CaMg5Sb4 (P-3m1)

This crystal was built from CaMg5As4 (P-3m1; itself a constructed crystal) by replacing As by Sb.

Method
Structure relaxed by r2SCAN in the program VASP. Relaxed separately: PBEsol (VASP).

Computing times, on virtual CPUs of a shared Intel Xeon server
Method | k-points | One run
r2SCAN (VASP) | 7×7×2 | 2.5 min on 1 CPU
PBEsol (VASP) | 7×7×2 | 59 s on 1 CPU
rSCAN (VASP) | 7×7×2 | 3.8 min on 1 CPU
mBEEF (VASP) | 7×7×2 | 3.1 min on 1 CPU
HSE06 (VASP) | 4×4×1 | 3.4 min on 1 CPU
HSEsol (VASP) | 4×4×1 | 3.1 min on 1 CPU
One run is the wall time to compute the 10-atom cell from scratch, at fixed geometry with those k-points, plus any analysis of its bands, orbitals and charges, which differs between methods.

Spin-orbit coupling is left out of the properties listed below, though the crystal holds Sb. For the thermal conductivity, force constants were fitted to randomly displaced supercells, with k-meshes of their own, for the phonons' Boltzmann equation with three-phonon, four-phonon and isotope scattering. The crystal is perfect, ordered and at its 0 K volume, and conduction and scattering by electrons are left out. With r2SCAN or PBEsol, half of about 90 measured crystals came within a fifth and nine in ten within a factor of 2, not counting the softest and most anharmonic, for which no value is given. Heat that tunnels between modes is added, by Wigner's formula. Where no program gave Born charges under r2SCAN, PBEsol's were used, which in eleven tests changed a value by up to 4%. Where vibrations are sensitive to thermal motion, as here, PBEsol has typically come out a sixth too low. A random alloy can conduct several times less than an ordered one, and tens of times less if its masses differ widely. A learned potential lacks long-range dipole forces, and is typically 10 to 25% from DFT.

Structure
{"space_group": "P-3m1 (No. 164)", "abc_angstrom": [4.615, 4.615, 14.831], "angles": [90, 90, 120], "sites": [["Mg", "1b", 0, 0, 0.5], ["Mg", "2d", 0.3333, 0.6667, 0.1911], ["Mg", "2d", 0.6667, 0.3333, 0.3232], ["Ca", "1a", 0, 0, 0], ["Sb", "2d", 0.3333, 0.6667, 0.3887], ["Sb", "2d", 0.6667, 0.3333, 0.1268]]}

Properties
Property | r2SCAN | PBEsol
Band gap (eV) | 0.74 | 0.25
Formation energy (eV/atom) | −0.680 | −0.545
Volume per atom (Å³) | 27.35 | 26.84
Mean lattice thermal conductivity at 300 K (W/(m K)) | 1.54 | n/a

In r2SCAN the gap is indirect; the valence edge is mainly Sb p.

Experiment
The measured lattice constant a is 4.60254 Å (Peng, 2021), while r2SCAN gives 4.615 Å.

Stability
At 0 K, r2SCAN finds no imaginary vibration at the zone centre.